Relaxed structures: Zr2PdNi3In2

In Zr2PdNi3In2, every Pd atom was replaced by Ag or Pt. Each began in the structure of Zr2PdNi3In2, and the atoms and the lattice relaxed within its symmetry.

Zr2PdNi3In2 (P-4m2), relaxed in PBEsol (our DFT code):
{"group": "P-4m2", "cell": {"a": 4.459, "c": 6.335}, "sites": [["In", "2g", 0, 0.5, 0.7552], ["Ni", "1a", 0, 0, 0], ["Ni", "1b", 0.5, 0.5, 0], ["Ni", "1c", 0.5, 0.5, 0.5], ["Pd", "1d", 0, 0, 0.5], ["Zr", "2g", 0, 0.5, 0.24]]}

Zr2PdNi3In2 (P-4m2), relaxed in BLYP (VASP):
{"group": "P-4m2", "cell": {"a": 4.601, "c": 6.527}, "sites": [["In", "2g", 0, 0.5, 0.7552], ["Ni", "1a", 0, 0, 0], ["Ni", "1b", 0.5, 0.5, 0], ["Ni", "1c", 0.5, 0.5, 0.5], ["Pd", "1d", 0, 0, 0.5], ["Zr", "2g", 0, 0.5, 0.2389]]}

Zr2PdNi3In2 (P-4m2), relaxed in vdW-DF3-opt1 (Quantum ESPRESSO):
{"group": "P-4m2", "cell": {"a": 4.468, "c": 6.347}, "sites": [["In", "2g", 0, 0.5, 0.7552], ["Ni", "1a", 0, 0, 0], ["Ni", "1b", 0.5, 0.5, 0], ["Ni", "1c", 0.5, 0.5, 0.5], ["Pd", "1d", 0, 0, 0.5], ["Zr", "2g", 0, 0.5, 0.2393]]}

Zr2PdNi3In2 (P-4m2), relaxed in HSE06 (our DFT code):
{"group": "P-4m2", "cell": {"a": 4.486, "c": 6.369}, "sites": [["In", "2g", 0, 0.5, 0.7553], ["Ni", "1a", 0, 0, 0], ["Ni", "1b", 0.5, 0.5, 0], ["Ni", "1c", 0.5, 0.5, 0.5], ["Pd", "1d", 0, 0, 0.5], ["Zr", "2g", 0, 0.5, 0.2396]]}

Zr2PdNi3In2 (P-4m2), relaxed in WC (SIESTA):
{"group": "P-4m2", "cell": {"a": 4.467, "c": 6.362}, "sites": [["In", "2g", 0, 0.5, 0.7552], ["Ni", "1a", 0, 0, 0], ["Ni", "1b", 0.5, 0.5, 0], ["Ni", "1c", 0.5, 0.5, 0.5], ["Pd", "1d", 0, 0, 0.5], ["Zr", "2g", 0, 0.5, 0.2398]]}

Zr2AgNi3In2 (P-4m2), relaxed in PBEsol (our DFT code):
{"group": "P-4m2", "cell": {"a": 4.455, "c": 6.471}, "sites": [["Ag", "1d", 0, 0, 0.5], ["In", "2g", 0, 0.5, 0.7562], ["Ni", "1a", 0, 0, 0], ["Ni", "1b", 0.5, 0.5, 0], ["Ni", "1c", 0.5, 0.5, 0.5], ["Zr", "2g", 0, 0.5, 0.2305]]}

Zr2AgNi3In2 (P-4m2), relaxed in WC (SIESTA):
{"group": "P-4m2", "cell": {"a": 4.47, "c": 6.473}, "sites": [["Ag", "1d", 0, 0, 0.5], ["In", "2g", 0, 0.5, 0.7559], ["Ni", "1a", 0, 0, 0], ["Ni", "1b", 0.5, 0.5, 0], ["Ni", "1c", 0.5, 0.5, 0.5], ["Zr", "2g", 0, 0.5, 0.2304]]}

Zr2PtNi3In2 (P-4m2), relaxed in PBEsol (our DFT code):
{"group": "P-4m2", "cell": {"a": 4.455, "c": 6.389}, "sites": [["In", "2g", 0, 0.5, 0.7608], ["Ni", "1a", 0, 0, 0], ["Ni", "1b", 0.5, 0.5, 0], ["Ni", "1c", 0.5, 0.5, 0.5], ["Pt", "1d", 0, 0, 0.5], ["Zr", "2g", 0, 0.5, 0.2432]]}

Zr2PtNi3In2 (P-4m2), relaxed in BLYP (VASP):
{"group": "P-4m2", "cell": {"a": 4.6, "c": 6.571}, "sites": [["In", "2g", 0, 0.5, 0.7634], ["Ni", "1a", 0, 0, 0], ["Ni", "1b", 0.5, 0.5, 0], ["Ni", "1c", 0.5, 0.5, 0.5], ["Pt", "1d", 0, 0, 0.5], ["Zr", "2g", 0, 0.5, 0.2456]]}

Zr2PtNi3In2 (P-4m2), relaxed in vdW-DF3-opt1 (Quantum ESPRESSO):
{"group": "P-4m2", "cell": {"a": 4.463, "c": 6.402}, "sites": [["In", "2g", 0, 0.5, 0.7609], ["Ni", "1a", 0, 0, 0], ["Ni", "1b", 0.5, 0.5, 0], ["Ni", "1c", 0.5, 0.5, 0.5], ["Pt", "1d", 0, 0, 0.5], ["Zr", "2g", 0, 0.5, 0.2428]]}

Zr2PtNi3In2 (P-4m2), relaxed in HSE06 (our DFT code):
{"group": "P-4m2", "cell": {"a": 4.488, "c": 6.395}, "sites": [["In", "2g", 0, 0.5, 0.7606], ["Ni", "1a", 0, 0, 0], ["Ni", "1b", 0.5, 0.5, 0], ["Ni", "1c", 0.5, 0.5, 0.5], ["Pt", "1d", 0, 0, 0.5], ["Zr", "2g", 0, 0.5, 0.2442]]}

Zr2PtNi3In2 (P-4m2), relaxed in WC (SIESTA):
{"group": "P-4m2", "cell": {"a": 4.464, "c": 6.414}, "sites": [["In", "2g", 0, 0.5, 0.7616], ["Ni", "1a", 0, 0, 0], ["Ni", "1b", 0.5, 0.5, 0], ["Ni", "1c", 0.5, 0.5, 0.5], ["Pt", "1d", 0, 0, 0.5], ["Zr", "2g", 0, 0.5, 0.2435]]}
